Relaxed structures: Ca2Ir4ZnSi3

In Ca2Ir4ZnSi3, every Zn atom was replaced by Li, Ga, Cd or In. Each began in the structure of Ca2Ir4ZnSi3, and the atoms and the lattice relaxed within its symmetry.

Ca2Ir4ZnSi3 (P-4m2), relaxed in AM05 (VASP):
{"group": "P-4m2", "cell": {"a": 4.093, "c": 9.945}, "sites": [["Ca", "2g", 0, 0.5, 0.251], ["Ir", "1a", 0, 0, 0], ["Ir", "1b", 0.5, 0.5, 0], ["Ir", "2g", 0, 0.5, 0.637], ["Si", "1d", 0, 0, 0.5], ["Si", "2g", 0, 0.5, 0.8747], ["Zn", "1c", 0.5, 0.5, 0.5]]}

Ca2Ir4LiSi3 (P-4m2), relaxed in PBEsol (our DFT code):
{"group": "P-4m2", "cell": {"a": 4.068, "c": 9.875}, "sites": [["Ca", "2g", 0, 0.5, 0.2562], ["Ir", "1a", 0, 0, 0], ["Ir", "1b", 0.5, 0.5, 0], ["Ir", "2g", 0, 0.5, 0.6344], ["Li", "1c", 0.5, 0.5, 0.5], ["Si", "1d", 0, 0, 0.5], ["Si", "2g", 0, 0.5, 0.8727]]}

Ca2Ir4LiSi3 (P-4m2), relaxed in AM05 (VASP):
{"group": "P-4m2", "cell": {"a": 4.068, "c": 9.87}, "sites": [["Ca", "2g", 0, 0.5, 0.2558], ["Ir", "1a", 0, 0, 0], ["Ir", "1b", 0.5, 0.5, 0], ["Ir", "2g", 0, 0.5, 0.6344], ["Li", "1c", 0.5, 0.5, 0.5], ["Si", "1d", 0, 0, 0.5], ["Si", "2g", 0, 0.5, 0.8727]]}

Ca2Ir4GaSi3 (P-4m2), relaxed in PBEsol (our DFT code):
{"group": "P-4m2", "cell": {"a": 4.104, "c": 9.962}, "sites": [["Ca", "2g", 0, 0.5, 0.2489], ["Ga", "1c", 0.5, 0.5, 0.5], ["Ir", "1a", 0, 0, 0], ["Ir", "1b", 0.5, 0.5, 0], ["Ir", "2g", 0, 0.5, 0.6358], ["Si", "1d", 0, 0, 0.5], ["Si", "2g", 0, 0.5, 0.8747]]}

Ca2Ir4GaSi3 (P-4m2), relaxed in AM05 (VASP):
{"group": "P-4m2", "cell": {"a": 4.1, "c": 9.963}, "sites": [["Ca", "2g", 0, 0.5, 0.2488], ["Ga", "1c", 0.5, 0.5, 0.5], ["Ir", "1a", 0, 0, 0], ["Ir", "1b", 0.5, 0.5, 0], ["Ir", "2g", 0, 0.5, 0.6359], ["Si", "1d", 0, 0, 0.5], ["Si", "2g", 0, 0.5, 0.8747]]}

Ca2Ir4CdSi3 (P-4m2), relaxed in PBEsol (our DFT code):
{"group": "P-4m2", "cell": {"a": 4.121, "c": 10.222}, "sites": [["Ca", "2g", 0, 0.5, 0.2449], ["Cd", "1c", 0.5, 0.5, 0.5], ["Ir", "1a", 0, 0, 0], ["Ir", "1b", 0.5, 0.5, 0], ["Ir", "2g", 0, 0.5, 0.6506], ["Si", "1d", 0, 0, 0.5], ["Si", "2g", 0, 0.5, 0.8794]]}

Ca2Ir4CdSi3 (P-4m2), relaxed in AM05 (VASP):
{"group": "P-4m2", "cell": {"a": 4.117, "c": 10.239}, "sites": [["Ca", "2g", 0, 0.5, 0.2444], ["Cd", "1c", 0.5, 0.5, 0.5], ["Ir", "1a", 0, 0, 0], ["Ir", "1b", 0.5, 0.5, 0], ["Ir", "2g", 0, 0.5, 0.6512], ["Si", "1d", 0, 0, 0.5], ["Si", "2g", 0, 0.5, 0.8796]]}

Ca2Ir4InSi3 (P-4m2), relaxed in PBEsol (our DFT code):
{"group": "P-4m2", "cell": {"a": 4.138, "c": 10.221}, "sites": [["Ca", "2g", 0, 0.5, 0.2421], ["In", "1c", 0.5, 0.5, 0.5], ["Ir", "1a", 0, 0, 0], ["Ir", "1b", 0.5, 0.5, 0], ["Ir", "2g", 0, 0.5, 0.6491], ["Si", "1d", 0, 0, 0.5], ["Si", "2g", 0, 0.5, 0.8793]]}

Ca2Ir4InSi3 (P-4m2), relaxed in AM05 (VASP):
{"group": "P-4m2", "cell": {"a": 4.133, "c": 10.222}, "sites": [["Ca", "2g", 0, 0.5, 0.2419], ["In", "1c", 0.5, 0.5, 0.5], ["Ir", "1a", 0, 0, 0], ["Ir", "1b", 0.5, 0.5, 0], ["Ir", "2g", 0, 0.5, 0.649], ["Si", "1d", 0, 0, 0.5], ["Si", "2g", 0, 0.5, 0.8793]]}

Ca2Ir4InSi3 (P-4m2), relaxed in HSE06 (our DFT code):
{"group": "P-4m2", "cell": {"a": 4.155, "c": 10.21}, "sites": [["Ca", "2g", 0, 0.5, 0.2423], ["In", "1c", 0.5, 0.5, 0.5], ["Ir", "1a", 0, 0, 0], ["Ir", "1b", 0.5, 0.5, 0], ["Ir", "2g", 0, 0.5, 0.6497], ["Si", "1d", 0, 0, 0.5], ["Si", "2g", 0, 0.5, 0.8807]]}
